Relaxed structures: Ir2Co3

Films of Ir2Co3 with (001) faces were cut to different thicknesses. Each has the bulk's composition, and bare surfaces. Indices refer to the conventional cell of the ordered crystal (Immm). On the cubic axes of the simpler crystal in which Co and Ir aren't told apart, (001) is of the type {110}. The in-plane lattice was held at the bulk's, and all atoms relaxed.

The (001) surface of Ir2Co3 (Immm), 6.5 Å film, spin-polarized, relaxed in PBE (VASP):
5
Lattice="3.6487 0 0 0 2.6472 0 0 0 18.0546" pbc="T T F"
Ir 0 0 6.594
Co 1.824 1.324 7.741
Co 0 0 9.027
Co 1.824 1.324 10.313
Ir 0 0 11.461

The (001) surface of Ir2Co3 (Immm), 12.9 Å film, spin-polarized, relaxed in PBE (VASP):
10
Lattice="3.6487 0 0 0 2.6472 0 0 0 24.5218" pbc="T T F"
Ir 0 0 6.599
Co 1.824 1.324 7.735
Co 0 0 9.046
Co 1.824 1.324 10.203
Ir 0 0 11.562
Ir 1.824 1.324 12.96
Co 0 0 14.319
Co 1.824 1.324 15.476
Co 0 0 16.787
Ir 1.824 1.324 17.923

The (001) surface of Ir2Co3 (Immm), 19.4 Å film, spin-polarized, relaxed in PBE (VASP):
15
Lattice="3.6487 0 0 0 2.6472 0 0 0 30.989" pbc="T T F"
Ir 0 0 6.6
Co 1.824 1.324 7.731
Co 0 0 9.047
Co 1.824 1.324 10.204
Ir 0 0 11.559
Ir 1.824 1.324 12.966
Co 0 0 14.303
Co 1.824 1.324 15.494
Co 0 0 16.686
Ir 1.824 1.324 18.023
Ir 0 0 19.43
Co 1.824 1.324 20.785
Co 0 0 21.942
Co 1.824 1.324 23.258
Ir 0 0 24.389
